Computed properties of Cd4HgSe2Te3 (R3m)

This crystal was modelled from Cd4ZnSe2Te3 (R3m; itself made from CdTe by substitution) by replacing Zn by Hg.

How was it computed?
The geometry is from r2SCAN (our DFT code, 500 eV cutoff) under symmetry constraints. Single-point runs followed with the hybrid HSE06 (our DFT code).

Computing times, on virtual CPUs of a shared AMD EPYC server
Method | k-points | One run
r2SCAN (our DFT code) | 7×7×7 | 2.9 min on 2 CPUs
HSE06 (our DFT code) | 4×4×4 | 81 s on 4 CPUs
PBE0+SOC (our DFT code) | 4×4×4 | 5.8 min on 16 CPUs
One run is the wall time to compute the 10-atom cell from scratch, at fixed geometry with those k-points, plus any analysis of its bands, orbitals and charges, which differs between methods.

Spin-orbit coupling is left out of the properties listed below, though the crystal holds Hg and Te. For the thermal conductivity, force constants were fitted to randomly displaced supercells, with k-meshes of their own, for the phonons' Boltzmann equation with three-phonon, four-phonon and isotope scattering. The crystal is perfect, ordered and at its 0 K volume, and conduction and scattering by electrons are left out. With r2SCAN or PBEsol, half of about 90 measured crystals came within a fifth and nine in ten within a factor of 2, not counting the softest and most anharmonic, for which no value is given. Heat that tunnels between modes is added, by Wigner's formula. Where a gap was too narrow for Born charges, long-range dipole forces are left out, which in tests changed a value by up to about 10%. A random alloy can conduct several times less than an ordered one, and tens of times less if its masses differ widely. A learned potential lacks long-range dipole forces, and is typically 10 to 25% from DFT.

Where are the atoms?
data_Cd4HgSe2Te3
_symmetry_space_group_name_H-M 'R3m'
_symmetry_Int_Tables_number 160
_cell_length_a 4.524
_cell_length_b 4.524
_cell_length_c 55.332
_cell_angle_alpha 90
_cell_angle_beta 90
_cell_angle_gamma 120
loop_
_atom_site_label
_atom_site_fract_x
_atom_site_fract_y
_atom_site_fract_z
Hg1 0 0 0.2015
Se1 0 0 0.4512
Se2 0 0 0.25
Cd1 0 0 0.0001
Cd2 0 0 0.4032
Cd3 0 0 0.7982
Cd4 0 0 0.5968
Te1 0 0 0.0513
Te2 0 0 0.8496
Te3 0 0 0.6482

What does the calculation predict?
Property | Method and value
Band gap (eV) | r2SCAN gives 0.34, HSE06 gives 0.72
Formation energy (eV/atom) | r2SCAN gives −0.545
Volume per atom (Å³) | r2SCAN gives 32.69
Mean lattice thermal conductivity at 300 K (W/(m K)) | r2SCAN gives 1.65

In r2SCAN the valence edge is mainly Te p. Local-orbital vdW-DF in the program SIESTA disagrees on the band gap, giving 0.00 eV. OptB88-vdW in the program VASP disagrees on the band gap, giving 0.00 eV.

What is known of its stability?
At 0 K, r2SCAN finds no imaginary vibration at the zone centre.